Relaxed structures: Sn3Ge5Si6

In Sn3Ge5Si6, one Sn atom in 6 (next to 1 Ge, 1 Si and 2 Sn) was replaced by Ga, Sb or Pb. All runs used one cell of 28 atoms, in which the atoms and the lattice relaxed.

Sn3Ge5Si6 (P1), relaxed in r2SCAN:
28
Lattice="-6.739 2.0287 0.0159 -0.0001 8.1143 -0.0003 1.2539 4.0575 -12.1526" pbc="T T T"
Si -3.587 8.115 -11.275
Si -3.587 12.172 -11.275
Ge 0.751 6.087 -11.207
Ge 0.751 10.144 -11.207
Sn -0.007 4.058 -9.804
Sn -0.007 8.115 -9.804
Ge -2.522 8.114 -9.085
Ge -2.522 12.172 -9.085
Si -2.915 6.086 -7.773
Si -2.915 10.143 -7.773
Sn -5.424 6.086 -7.378
Sn -5.424 10.143 -7.378
Sn 0.515 2.029 -5.773
Sn 0.515 6.086 -5.773
Si -2.041 6.086 -5.557
Si -2.042 10.143 -5.557
Si -2.511 4.057 -4.322
Si -2.511 8.115 -4.322
Ge -4.821 4.057 -3.561
Ge -4.821 8.114 -3.562
Si -5.519 6.086 -2.41
Si -5.519 10.143 -2.41
Si -1.197 4.057 -2.322
Si -1.197 8.114 -2.322
Ge -1.83 2.029 -1.111
Ge -1.83 6.086 -1.111
Ge -4.231 2.028 -0.349
Ge -4.231 6.086 -0.35

Sn3Ge5Si6 (P1), relaxed in PBEsol:
28
Lattice="-6.7273 2.0206 0.0165 -0.0015 8.0773 -0.001 1.2525 4.0399 -12.1284" pbc="T T T"
Ge 0.756 6.06 -11.207
Si -3.575 8.079 -11.248
Ge 0.755 10.099 -11.207
Si -3.576 12.118 -11.248
Sn -0.014 4.041 -9.797
Sn -0.015 8.079 -9.797
Ge -2.523 8.079 -9.062
Ge -2.524 12.117 -9.063
Si -2.905 6.059 -7.754
Si -2.906 10.098 -7.754
Sn -5.416 6.059 -7.374
Sn -5.416 10.098 -7.374
Sn 0.507 2.019 -5.733
Sn 0.506 6.058 -5.733
Si -2.049 6.059 -5.544
Si -2.05 10.098 -5.544
Si -2.506 4.04 -4.319
Si -2.506 8.079 -4.32
Ge -4.801 4.039 -3.532
Ge -4.802 8.078 -3.532
Si -5.513 6.059 -2.391
Si -5.514 10.097 -2.391
Si -1.19 4.04 -2.333
Si -1.19 8.078 -2.333
Ge -1.832 2.02 -1.129
Ge -1.833 6.059 -1.13
Ge -4.217 2.02 -0.341
Ge -4.218 6.059 -0.341

Ga substituting for Sn (next to 1 Ge, 1 Si and 2 Sn) in Sn3Ge5Si6 (P1), 1 in 6, relaxed in r2SCAN:
28
Lattice="-6.7325 1.9884 0.0336 0.0003 7.9546 0 1.2845 3.9775 -12.1913" pbc="T T T"
Ge 0.774 5.954 -11.258
Si -3.559 7.951 -11.306
Si -3.551 11.936 -11.301
Ge 0.79 9.954 -11.229
Sn 0.011 3.985 -9.781
Sn 0.038 7.947 -9.808
Ge -2.477 7.952 -9.125
Ge -2.521 11.935 -9.103
Si -2.883 5.979 -7.769
Si -2.907 9.931 -7.781
Sn -5.389 6.145 -7.346
Sn -5.411 9.764 -7.349
Sn 0.537 1.993 -5.802
Ga 0.456 5.961 -5.656
Si -1.928 5.969 -5.586
Si -2.018 9.94 -5.573
Si -2.484 3.993 -4.334
Si -2.508 7.938 -4.338
Ge -4.846 7.953 -3.667
Ge -4.795 3.979 -3.574
Si -5.506 5.985 -2.424
Si -5.511 9.924 -2.43
Si -1.182 3.979 -2.331
Si -1.193 7.953 -2.341
Ge -1.831 1.986 -1.114
Ge -1.826 5.969 -1.093
Ge -4.228 1.988 -0.368
Ge -4.23 5.967 -0.359

Ga substituting for Sn (next to 1 Ge, 1 Si and 2 Sn) in Sn3Ge5Si6 (P1), 1 in 6, relaxed in PBEsol:
28
Lattice="-6.7149 1.984 0.0327 0.0002 7.9365 -0.0004 1.2799 3.9691 -12.1664" pbc="T T T"
Si -3.548 7.933 -11.276
Si -3.537 11.91 -11.275
Ge 0.77 5.94 -11.249
Ge 0.789 9.935 -11.217
Sn 0.004 3.978 -9.763
Sn 0.041 7.93 -9.793
Ge -2.471 7.936 -9.103
Ge -2.524 11.907 -9.079
Si -2.877 5.967 -7.753
Si -2.901 9.908 -7.762
Sn -5.381 6.146 -7.329
Sn -5.403 9.725 -7.329
Sn 0.54 1.989 -5.79
Ga 0.447 5.945 -5.622
Si -1.932 5.955 -5.578
Si -2.014 9.918 -5.563
Si -2.478 3.984 -4.333
Si -2.499 7.921 -4.337
Ge -4.779 3.969 -3.558
Ge -4.825 7.935 -3.648
Si -5.491 5.971 -2.412
Si -1.187 7.934 -2.35
Si -5.498 9.902 -2.417
Si -1.175 3.972 -2.34
Ge -1.83 1.983 -1.13
Ge -1.825 5.955 -1.104
Ge -4.212 1.985 -0.362
Ge -4.216 5.952 -0.353

Sb substituting for Sn (next to 1 Ge, 1 Si and 2 Sn) in Sn3Ge5Si6 (P1), 1 in 6, relaxed in r2SCAN:
28
Lattice="-6.7564 2.0339 0.0047 -0.0011 8.1319 -0.0003 1.2365 4.0662 -12.1024" pbc="T T T"
Si -3.62 8.13 -11.253
Ge 0.743 6.095 -11.189
Ge 0.734 10.171 -11.156
Si -3.626 12.199 -11.231
Sn -0.046 4.083 -9.779
Sn -0.044 8.117 -9.796
Ge -2.557 8.134 -9.064
Ge -2.568 12.196 -9.042
Si -2.926 6.112 -7.753
Si -2.932 10.152 -7.744
Sn -5.447 6.043 -7.366
Sn -5.453 10.226 -7.385
Sn 0.484 2.028 -5.687
Sb 0.509 6.106 -5.749
Si -2.085 6.099 -5.535
Si -2.074 10.167 -5.53
Si -2.511 4.064 -4.31
Si -2.502 8.136 -4.321
Ge -4.816 4.071 -3.528
Ge -4.805 8.124 -3.51
Si -5.546 6.089 -2.398
Si -5.539 10.173 -2.404
Si -1.194 4.07 -2.317
Si -1.19 8.13 -2.325
Ge -1.836 2.03 -1.134
Ge -1.833 6.104 -1.118
Ge -4.237 2.022 -0.352
Ge -4.239 6.109 -0.35

Sb substituting for Sn (next to 1 Ge, 1 Si and 2 Sn) in Sn3Ge5Si6 (P1), 1 in 6, relaxed in PBEsol:
28
Lattice="-6.7322 2.0314 0.0053 -0.0017 8.1201 0.0001 1.2327 4.0596 -12.0688" pbc="T T T"
Ge 0.742 6.086 -11.176
Si -3.601 8.118 -11.22
Si -3.607 12.18 -11.192
Ge 0.733 10.157 -11.139
Sn -0.046 4.078 -9.758
Sn -0.048 8.104 -9.78
Ge -2.554 8.122 -9.034
Ge -2.562 12.178 -9.008
Si -2.91 6.102 -7.729
Si -2.919 10.137 -7.722
Sn -5.44 10.223 -7.365
Sn -5.43 6.024 -7.34
Sb 0.512 6.099 -5.728
Sn 0.477 2.023 -5.646
Si -2.076 6.09 -5.519
Si -2.078 10.152 -5.514
Si -2.499 4.059 -4.306
Si -2.495 8.122 -4.317
Ge -4.787 4.067 -3.495
Ge -4.786 8.112 -3.487
Si -5.529 6.081 -2.379
Si -5.521 10.157 -2.388
Si -1.189 4.064 -2.321
Si -1.185 8.119 -2.332
Ge -1.837 2.027 -1.151
Ge -1.83 6.096 -1.133
Ge -4.218 2.017 -0.342
Ge -4.218 6.102 -0.338

Pb substituting for Sn (next to 1 Ge, 1 Si and 2 Sn) in Sn3Ge5Si6 (P1), 1 in 6, relaxed in r2SCAN:
28
Lattice="-6.7547 2.0295 0.0169 -0.0006 8.1158 -0.0003 1.2584 4.0583 -12.1813" pbc="T T T"
Si -3.588 8.119 -11.292
Ge 0.758 10.142 -11.253
Si -3.592 12.174 -11.304
Ge 0.762 6.093 -11.238
Sn -0.006 4.055 -9.853
Sn -0.009 8.122 -9.838
Ge -2.524 8.119 -9.102
Ge -2.515 12.175 -9.115
Si -2.923 6.084 -7.798
Si -2.911 10.151 -7.794
Sn -5.434 6.049 -7.432
Sn -5.423 10.171 -7.424
Sn 0.513 2.023 -5.777
Pb 0.506 6.08 -5.771
Si -2.105 6.088 -5.563
Si -2.051 10.147 -5.571
Si -2.526 4.056 -4.328
Si -2.519 8.122 -4.324
Ge -4.835 4.055 -3.562
Ge -4.807 8.122 -3.514
Si -5.531 6.084 -2.404
Si -5.535 10.152 -2.395
Si -1.199 4.059 -2.332
Si -1.197 8.116 -2.326
Ge -1.832 2.031 -1.114
Ge -1.837 6.086 -1.122
Ge -4.236 2.034 -0.341
Ge -4.237 6.083 -0.345

Pb substituting for Sn (next to 1 Ge, 1 Si and 2 Sn) in Sn3Ge5Si6 (P1), 1 in 6, relaxed in PBEsol:
28
Lattice="-6.7568 2.0129 0.0263 -0.0041 8.038 -0.0006 1.2741 4.0194 -12.1925" pbc="T T T"
Ge 0.785 6.037 -11.274
Si -3.575 8.043 -11.286
Ge 0.777 10.044 -11.294
Si -3.581 12.057 -11.299
Sn -0.007 4.015 -9.883
Sn -0.016 8.047 -9.865
Ge -2.524 8.041 -9.1
Ge -2.512 12.059 -9.117
Si -2.91 6.023 -7.794
Si -2.9 10.057 -7.791
Sn -5.425 5.983 -7.457
Sn -5.415 10.092 -7.449
Sn 0.506 2.007 -5.736
Pb 0.508 6.024 -5.744
Si -2.111 6.031 -5.566
Si -2.062 10.051 -5.573
Si -2.519 4.017 -4.33
Si -2.513 8.045 -4.326
Ge -4.814 4.017 -3.529
Ge -4.787 8.046 -3.483
Si -1.188 4.019 -2.35
Si -5.537 6.026 -2.378
Si -5.542 10.056 -2.367
Si -1.188 8.041 -2.343
Ge -1.838 2.013 -1.13
Ge -1.846 6.028 -1.144
Ge -4.229 2.016 -0.324
Ge -4.232 6.026 -0.331
